Relaxed structures: Th4N2Bi2SO

Biaxial strain was applied to Th4N2Bi2SO in the (100) plane. Positive strain is tensile. Indices refer to the conventional cell of the ordered crystal (C222). On the tetragonal axes of the simpler crystal in which S and O aren't told apart, (100) is of the type {110}. The atoms and the rest of the lattice relaxed, so that the only stress is the imposed one.

Th4N2Bi2SO (C222), relaxed in HSE06 (VASP):
{"group": "C222", "cell": {"a": 5.93, "b": 13.223, "c": 5.932}, "sites": [["Bi", "4k", 0.25, 0.25, 0.7568], ["N", "2b", 0, 0.5, 0], ["N", "2d", 0, 0, 0.5], ["O", "2c", 0, 0.5, 0.5], ["S", "2a", 0, 0, 0], ["Th", "8l", 0.2324, 0.4032, 0.2678]]}

Th4N2Bi2SO (C222), +0.5% biaxial strain in the (100) plane, relaxed in HSE06 (VASP):
{"group": "C222", "cell": {"a": 5.913, "b": 13.286, "c": 5.962}, "sites": [["Bi", "4k", 0.25, 0.25, 0.7557], ["N", "2b", 0, 0.5, 0], ["N", "2d", 0, 0, 0.5], ["O", "2c", 0, 0.5, 0.5], ["S", "2a", 0, 0, 0], ["Th", "8l", 0.2325, 0.4035, 0.2679]]}

Th4N2Bi2SO (C222), +0.5% biaxial strain in the (100) plane, relaxed in PBEsol (VASP):
{"group": "C222", "cell": {"a": 5.879, "b": 13.126, "c": 5.921}, "sites": [["Bi", "4k", 0.25, 0.25, 0.7419], ["N", "2b", 0, 0.5, 0], ["N", "2d", 0, 0, 0.5], ["O", "2a", 0, 0, 0], ["S", "2c", 0, 0.5, 0.5], ["Th", "8l", 0.2324, 0.0977, 0.2322]]}

Th4N2Bi2SO (C222), +0.5% biaxial strain in the (100) plane, relaxed in r2SCAN (VASP):
{"group": "C222", "cell": {"a": 5.934, "b": 13.325, "c": 5.982}, "sites": [["Bi", "4k", 0.25, 0.25, 0.7551], ["N", "2b", 0, 0.5, 0], ["N", "2d", 0, 0, 0.5], ["O", "2c", 0, 0.5, 0.5], ["S", "2a", 0, 0, 0], ["Th", "8l", 0.2325, 0.4033, 0.2678]]}

Th4N2Bi2SO (C222), +1% biaxial strain in the (100) plane, relaxed in HSE06 (VASP):
{"group": "C222", "cell": {"a": 5.896, "b": 13.352, "c": 5.992}, "sites": [["Bi", "4k", 0.25, 0.25, 0.7547], ["N", "2b", 0, 0.5, 0], ["N", "2d", 0, 0, 0.5], ["O", "2c", 0, 0.5, 0.5], ["S", "2a", 0, 0, 0], ["Th", "8l", 0.2325, 0.4038, 0.268]]}

Th4N2Bi2SO (C222), +1% biaxial strain in the (100) plane, relaxed in PBEsol (VASP):
{"group": "C222", "cell": {"a": 5.862, "b": 13.191, "c": 5.95}, "sites": [["Bi", "4k", 0.25, 0.25, 0.7427], ["N", "2b", 0, 0.5, 0], ["N", "2d", 0, 0, 0.5], ["O", "2a", 0, 0, 0], ["S", "2c", 0, 0.5, 0.5], ["Th", "8l", 0.2324, 0.0973, 0.2321]]}

Th4N2Bi2SO (C222), +1% biaxial strain in the (100) plane, relaxed in r2SCAN (VASP):
{"group": "C222", "cell": {"a": 5.917, "b": 13.392, "c": 6.012}, "sites": [["Bi", "4k", 0.25, 0.25, 0.7543], ["N", "2b", 0, 0.5, 0], ["N", "2d", 0, 0, 0.5], ["O", "2c", 0, 0.5, 0.5], ["S", "2a", 0, 0, 0], ["Th", "8l", 0.2325, 0.4036, 0.268]]}

Th4N2Bi2SO (C222), +1.5% biaxial strain in the (100) plane, relaxed in HSE06 (VASP):
{"group": "C222", "cell": {"a": 5.88, "b": 13.418, "c": 6.021}, "sites": [["Bi", "4k", 0.25, 0.25, 0.7536], ["N", "2b", 0, 0.5, 0], ["N", "2d", 0, 0, 0.5], ["O", "2c", 0, 0.5, 0.5], ["S", "2a", 0, 0, 0], ["Th", "8l", 0.2325, 0.4041, 0.2681]]}

Th4N2Bi2SO (C222), +1.5% biaxial strain in the (100) plane, relaxed in PBEsol (VASP):
{"group": "C222", "cell": {"a": 5.844, "b": 13.256, "c": 5.98}, "sites": [["Bi", "4k", 0.25, 0.25, 0.7566], ["N", "2b", 0, 0.5, 0], ["N", "2d", 0, 0, 0.5], ["O", "2c", 0, 0.5, 0.5], ["S", "2a", 0, 0, 0], ["Th", "8l", 0.2325, 0.403, 0.268]]}

Th4N2Bi2SO (C222), +1.5% biaxial strain in the (100) plane, relaxed in r2SCAN (VASP):
{"group": "C222", "cell": {"a": 5.9, "b": 13.458, "c": 6.042}, "sites": [["Bi", "4k", 0.25, 0.25, 0.7465], ["N", "2b", 0, 0.5, 0], ["N", "2d", 0, 0, 0.5], ["O", "2a", 0, 0, 0], ["S", "2c", 0, 0.5, 0.5], ["Th", "8l", 0.2325, 0.0961, 0.2319]]}

Th4N2Bi2SO (C222), +1.5% biaxial strain in the (100) plane, other dimensions held, relaxed in HSE06 (VASP):
{"group": "C222", "cell": {"a": 5.93, "b": 13.418, "c": 6.021}, "sites": [["Bi", "4k", 0.25, 0.25, 0.7532], ["N", "2b", 0, 0.5, 0], ["N", "2d", 0, 0, 0.5], ["O", "2c", 0, 0.5, 0.5], ["S", "2a", 0, 0, 0], ["Th", "8l", 0.2325, 0.4046, 0.2681]]}

Th4N2Bi2SO (C222), +1.5% biaxial strain in the (100) plane, other dimensions held, relaxed in PBEsol (VASP):
{"group": "C222", "cell": {"a": 5.897, "b": 13.256, "c": 5.98}, "sites": [["Bi", "4k", 0.25, 0.25, 0.7568], ["N", "2b", 0, 0.5, 0], ["N", "2d", 0, 0, 0.5], ["O", "2c", 0, 0.5, 0.5], ["S", "2a", 0, 0, 0], ["Th", "8l", 0.2324, 0.4035, 0.2679]]}

Th4N2Bi2SO (C222), +1.5% biaxial strain in the (100) plane, other dimensions held, relaxed in r2SCAN (VASP):
{"group": "C222", "cell": {"a": 5.952, "b": 13.458, "c": 6.042}, "sites": [["Bi", "4k", 0.25, 0.25, 0.7531], ["N", "2b", 0, 0.5, 0], ["N", "2d", 0, 0, 0.5], ["O", "2c", 0, 0.5, 0.5], ["S", "2a", 0, 0, 0], ["Th", "8l", 0.2325, 0.4044, 0.268]]}
